Orthorhombic Ca2FeRh4C4 from first principles

The starting structure is that of Ca2Rh5B4 (Fmmm), with the Rh on one of its sites replaced by Fe, and B replaced by C.

VASP relaxed the atoms and the lattice in PBE, with PBE PAW potentials (C, Ca_pv, Fe_pv, Rh_pv), a 520 eV cutoff, Gaussian smearing of 0.1 eV and 6×6×6 k-points along the computed cell's own vectors. The spins are collinear and spin–orbit coupling is left out, so no moment has an orbital part. An atom's moment is the part within a sphere round it, so the atoms' moments needn't add up to the cell's. In a test, such moments on V to Ni lay typically 0.2 to 0.4 μB from measured ordered moments. In a test, a search of spin orders like the one below ended with antiparallel spins for three in four known antiferromagnets, and with parallel ones for seven in eight ferromagnets.

Computing times, on virtual CPUs of a shared Intel Xeon server
Method | k-points | Work | Runs | Total CPU time
PBE (VASP) | 6×6×6 | 1 cell of 11 atoms, relaxed | 7 | 7.7 h
A total includes any relaxation, mostly from another method's geometry, and further runs for band edges, spin states, other properties or references, whose cells and meshes can differ.

The PBE formation energy is against the pure elements, each relaxed by the same method, and has no fitted corrections. In a test on known compounds, such values lay typically 0.05 eV per atom from measured enthalpies, and over 0.18 in one case of ten.

The crystal is orthorhombic, Fmmm (No. 69), with a = 5.357 Å, b = 9.749 Å, c = 10.713 Å. These and the sites are of the conventional cell, and the computed one has 11 atoms.

Element | Site | Position | Spin moment in PBE (μB)
C | 16m | 0, 0.3522, 0.1273 | −0.01
Ca | 8i | 0, 0, 0.1493 | −0.02
Fe | 4b | 0, 0, 1/2 | 0.67
Rh | 8e | 1/4, 1/4, 0 | 0.01
Rh | 8f | 1/4, 1/4, 1/4 | −0.06

Net spin moment of the 11-atom cell: PBE gives 0.45 μB
Formation energy: PBE gives 0.078 eV/atom
Volume: PBE gives 12.72 Å³ per atom

In PBE the state given has parallel spins, and no gap or one of under 0.1 eV. Its spins started with sizes of 3 μB on Fe. The crystal was first relaxed from a start with parallel spins, and two other patterns of signs were then tried at that geometry. The first state is the one given. The nearest other had no atom with a moment of 0.1 μB or more, with a net moment of 0.00 μB for this cell, and lay 5 meV per atom of Fe above it. So small a difference leaves the true order open. The relaxation kept the symmetry of the atoms and their starting spins. Any distortions of under 0.02 Å were then averaged out.

As the formation energy is positive, the crystal is unstable against its elements in this method.